Relaxed structures: IrCo2

Biaxial strain was applied to IrCo2 in the (0001) plane. Positive strain is tensile. The atoms and the rest of the lattice relaxed, so that the only stress is the imposed one.

IrCo2 (P-3m1), spin-polarized, relaxed in PBEsol (VASP):
{"group": "P-3m1", "cell": {"a": 2.61, "c": 12.13}, "sites": [["Co", "2d", "1/3", "2/3", 0.4204], ["Co", "2d", "1/3", "2/3", 0.7354], ["Ir", "2d", "1/3", "2/3", 0.0939]]}

IrCo2 (P-3m1), -0.8% biaxial strain in the (0001) plane, spin-polarized, relaxed in PBEsol (VASP):
{"group": "P-3m1", "cell": {"a": 2.589, "c": 12.198}, "sites": [["Co", "2d", "1/3", "2/3", 0.4204], ["Co", "2d", "1/3", "2/3", 0.7353], ["Ir", "2d", "1/3", "2/3", 0.094]]}

IrCo2 (P-3m1), +0.8% biaxial strain in the (0001) plane, spin-polarized, relaxed in PBEsol (VASP):
{"group": "P-3m1", "cell": {"a": 2.63, "c": 12.063}, "sites": [["Co", "2d", "1/3", "2/3", 0.4204], ["Co", "2d", "1/3", "2/3", 0.7355], ["Ir", "2d", "1/3", "2/3", 0.0939]]}

IrCo2 (P-3m1), +1.6% biaxial strain in the (0001) plane, spin-polarized, relaxed in PBEsol (VASP):
{"group": "P-3m1", "cell": {"a": 2.651, "c": 11.996}, "sites": [["Co", "2d", "1/3", "2/3", 0.4204], ["Co", "2d", "1/3", "2/3", 0.7356], ["Ir", "2d", "1/3", "2/3", 0.0939]]}

IrCo2 (P-3m1), +1.6% biaxial strain in the (0001) plane, other dimensions held, spin-polarized, relaxed in PBEsol (VASP):
{"group": "P-3m1", "cell": {"a": 2.651, "c": 12.13}, "sites": [["Co", "2d", "1/3", "2/3", 0.4201], ["Co", "2d", "1/3", "2/3", 0.7361], ["Ir", "2d", "1/3", "2/3", 0.0935]]}
